Relaxed structures: PdS2

One point defect at a time was put into PdS2: S vacancy; S-on-Pd antisite. The perfect cell has 24 atoms. Its lattice was held, and the atoms relaxed.

A neutral S vacancy in PdS2 (Pbca), 24-atom cell, relaxed in rev-vdW-DF2 (VASP):
23
Lattice="-5.516 5.5911 0 -5.516 -5.5911 0 5.516 0 7.3563" pbc="T T T"
Pd -5.459 -5.572 0.081
S -6.1 -2.11 0.543
S -2.168 0.634 0.601
S -6.093 3.364 0.561
S -3.354 -2.207 3.034
S -4.964 0.593 3.045
S 0.545 0.579 3.067
S -3.35 3.376 3.098
Pd -0.017 -2.82 3.723
Pd -2.802 -0.035 3.742
Pd 2.732 -0.029 3.705
Pd -0.018 2.767 3.702
S -2.213 -3.436 4.305
S -6.114 -0.631 4.31
S -0.604 -0.631 4.371
S -2.202 2.148 4.371
S 0.605 2.243 6.64
S 0.585 -3.429 6.73
S 2.174 -0.617 6.76
S -3.115 -0.415 6.965
Pd -0.066 0.017 7.103
Pd -2.738 2.777 7.226
Pd -2.728 -2.766 7.313

A neutral S-on-Pd antisite in PdS2 (Pbca), 24-atom cell, relaxed in rev-vdW-DF2 (VASP):
24
Lattice="-5.516 5.5911 0 -5.516 -5.5911 0 5.516 0 7.3563" pbc="T T T"
Pd -2.758 -2.796 0
Pd -5.516 0 0
Pd 0 0 0
Pd -2.758 2.796 0
S -7.705 0.607 0.534
S -6.096 -2.168 0.633
S -6.097 3.402 0.616
S -2.162 0.629 0.698
S 0.522 0.621 2.943
S -3.366 3.335 2.946
S -3.306 -2.211 3.085
S -4.963 0.593 3.093
Pd 0 -2.796 3.678
Pd -2.758 0 3.678
S 2.758 0 3.678
Pd 0 2.796 3.678
S -0.553 -0.593 4.264
S -2.21 2.211 4.271
S -2.15 -3.335 4.411
S -6.037 -0.621 4.413
S 0.581 -3.402 6.741
S -3.354 -0.629 6.659
S 0.58 2.168 6.723
S 2.189 -0.607 6.823
